Relaxed structures: V3Mn3Sn2

In V3Mn3Sn2, every Sn atom was replaced by Si or Pb. Each began in the structure of V3Mn3Sn2, and the atoms and the lattice relaxed within its symmetry.

V3Mn3Pb2 (Pm), held on the lattice of V3Mn3Sn2, spin-polarized, relaxed in PBEsol:
{"group": "Pm", "cell": {"a": 5.318, "b": 4.262, "c": 5.411, "beta": 113.93}, "sites": [["Mn", "1a", 0.8532, 0, 0.6997], ["Mn", "1b", 0.1499, 0.5, 0.2928], ["Mn", "1b", 0.6656, 0.5, 0.8643], ["Pb", "1a", 0.3265, 0, 0.6423], ["Pb", "1b", 0.6801, 0.5, 0.3627], ["V", "1a", 0.334, 0, 0.143], ["V", "1a", 0.8716, 0, 0.1199], ["V", "1b", 0.1191, 0.5, 0.8752]]}
